Relaxed structures: As2Se3

In a sheet of As2Se3, every Se atom was replaced by S or Te. Each began in the structure of As2Se3, and the atoms and the in-plane lattice relaxed within its symmetry.

A sheet of As2S3, unstable to distortion according to a learned potential, relaxed in PBE:
10
Lattice="0 3.5825 0 -9.1832 0 0 0 0 18.457" pbc="T T F"
S -2.904 0 6.153
As -3.937 1.791 7.312
S -8.389 1.791 7.818
As -0.923 0 8.488
S -5.834 0 9.213
S -2.66 1.791 9.244
As -7.571 1.791 9.969
S -0.105 0 10.639
As -4.557 0 11.145
S -5.59 1.791 12.304

A sheet of As2S3, held on the lattice of As2Se3, relaxed in PBE:
10
Lattice="0 3.7733 0 -9.7122 0 0 0 0 18.7935" pbc="T T F"
S -2.695 0 6.897
S -9.611 1.887 7.825
As -4.038 1.887 7.857
As -1.114 0 8.774
S -5.951 0 8.937
S -3.032 1.887 9.857
As -7.87 1.887 10.019
As -4.946 0 10.937
S -9.085 0 10.968
S -6.288 1.887 11.896
